Computed properties of Pb2Ga (I4/mmm)

Pb2Ga was modelled from Hg2In (I4/mmm; itself made from Hg2Cd by substitution) by replacing Hg by Pb, then replacing In by Ga.

Method
VASP relaxed the cell in PBEsol, with PBE PAW potentials (Ga_d, Pb_d), a 450 eV cutoff, Gaussian smearing of 0.1 eV. A copy was also relaxed with the machine-learned potential MACE-MPA-0.

Computing times, on virtual CPUs of a shared server
Method | k-points | One run
PBEsol (VASP) | 10×10×10 | 64 s on 1 CPU
SCAN (VASP) | 10×10×10 | 6.7 min on 1 CPU
MACE-MPA-0 | n/a | under 1 s on 1 CPU
One run is the wall time to compute the 3-atom cell from scratch, at fixed geometry with those k-points, plus any analysis of its bands, orbitals and charges, which differs between methods.

The cell's proportions changed by 51% as it relaxed. The density of states is a broadened average over interpolated bands, and can be 20% or more from the value at the Fermi level itself. The Fermi velocity is from interpolated bands, which at times puts it 10 to 20% too low.

Structure
The crystal is tetragonal (I4/mmm). Its primitive cell in extended XYZ format, in Å:
3
Lattice="-3.4637 0 0 0 3.4637 0 1.7318 -1.7318 -6.5291" pbc="T T T"
Ga 0 0 0
Pb -1.732 1.732 -2.007
Pb 0 0 -4.522

Properties
Property | Method and value
Formation energy (eV/atom) | PBEsol gives 0.047, MACE-MPA-0 gives 0.046
Volume per atom (Å³) | PBEsol gives 26.11, MACE-MPA-0 gives 27.64
Bulk modulus (GPa) | MACE-MPA-0 gives 41
Density of states at E_F (states/eV per atom) | PBEsol gives 0.42
Highest phonon at Γ (cm⁻¹) | PBEsol gives 113, MACE-MPA-0 gives 100
Mean Fermi velocity (10⁵ m/s) | PBEsol gives 12.6

It has no band gap in PBEsol, and the states at the Fermi level are mainly Pb p and Ga p. With 13×13×13 k-points in place of 10×10×10, PBEsol gives a density of states at E_F of 0.47 states/eV per atom.

Stability
At 0 K, PBEsol finds no imaginary vibration at the zone centre, though MACE-MPA-0 finds a vibration that is very soft or unstable. In PBEsol it is unstable against its elements.